Trigonal Cs2MgC2O6 from first principles

Cs2MgC2O6 was modelled from Na2MgC2O6 (R-3) by replacing Na by Cs.

VASP relaxed the cell in r2SCAN, with PBE PAW potentials (C, O, Mg, Cs_sv), a 520 eV cutoff, Gaussian smearing of 0.02 eV. That geometry also served for the hybrid HSE06 (Quantum ESPRESSO). A copy was also relaxed with PBEsol (VASP).

Computing times, on virtual CPUs of a shared AMD EPYC server
Method | k-points | One run
r2SCAN (VASP) | 6×6×6 | not given
PBEsol (VASP) | 6×6×6 | not given
HSE06 (Quantum ESPRESSO) | 3×3×3 | 12 min on 12 CPUs
DD-RSH-CAM (VASP) | 3×3×3 | not given
HSE06+BSE (VASP) | 6×6×6 | not given
One run is the wall time to compute the 11-atom cell from scratch, at fixed geometry with those k-points, plus any analysis of its bands, orbitals and charges, which differs between methods. One run of DD-RSH-CAM (VASP) leaves out the run for its permittivity. The time of a method with +BSE in its name includes its semilocal bands and screening, but not the run whose gap it borrows.

The cell's proportions changed by 23% as it relaxed. The formation energy's elemental references include diamond-cubic C.

Band gap (eV): r2SCAN gives 4.46, HSE06 gives 5.53, PBEsol gives 3.93
Formation energy (eV/atom): r2SCAN gives −2.015, PBEsol gives −1.935
Volume per atom (Å³): r2SCAN gives 15.65, PBEsol gives 15.42
Mean static permittivity: PBEsol gives 6.4
Bulk modulus (GPa): PBEsol gives 26
Harmonic-mean electron mass (m_e): r2SCAN gives 0.879, PBEsol gives 0.796

In r2SCAN the gap is direct; the valence edge is mainly O p; the conduction edge is mainly Cs s and O s. The hybrid DD-RSH-CAM in the program VASP disagrees on the band gap, giving 8.25 eV. The machine-learned potential PET-OMAD-S+D3(BJ) disagrees on the bulk modulus, giving 46 GPa. TPSS in the program VASP has no result, as it relaxes the crystal to another structure. Excitons were added by the Bethe-Salpeter equation (HSE06+BSE, in VASP), on PBEsol bands moved rigidly to the gap of HSE06. In tests, such excitons' binding energies lay up to 35% above those of published calculations. The ions are held still. In a polar crystal their screening weakens the real binding, at times severalfold if it is well under 1 eV. The equation's k-mesh and limited bands can put its refractive index 5% off, or 10% near the absorption edge. HSE06's gap is often 1 to 3 eV too narrow in a wide-gap crystal, and about 1 eV in a thin film, which puts the excitons too low by as much, and an index up to 15% too high. In HSE06+BSE, the lowest direct exciton's binding energy is 2.08 eV and the mean refractive index at 589 nm is 1.71. The binding energy counts from the smallest direct gap, and that exciton is dark or weak.

At 0 K, r2SCAN finds no imaginary vibration at the zone centre.

data_Cs2MgC2O6
_symmetry_space_group_name_H-M 'R-3m'
_symmetry_Int_Tables_number 166
_cell_length_a 5.261
_cell_length_b 5.261
_cell_length_c 21.55
_cell_angle_alpha 90
_cell_angle_beta 90
_cell_angle_gamma 120
loop_
_atom_site_label
_atom_site_fract_x
_atom_site_fract_y
_atom_site_fract_z
C1 0 0 0.387
O1 0.1912 0.3823 0.0552
Cs1 0 0 0.2177
Mg1 0 0 0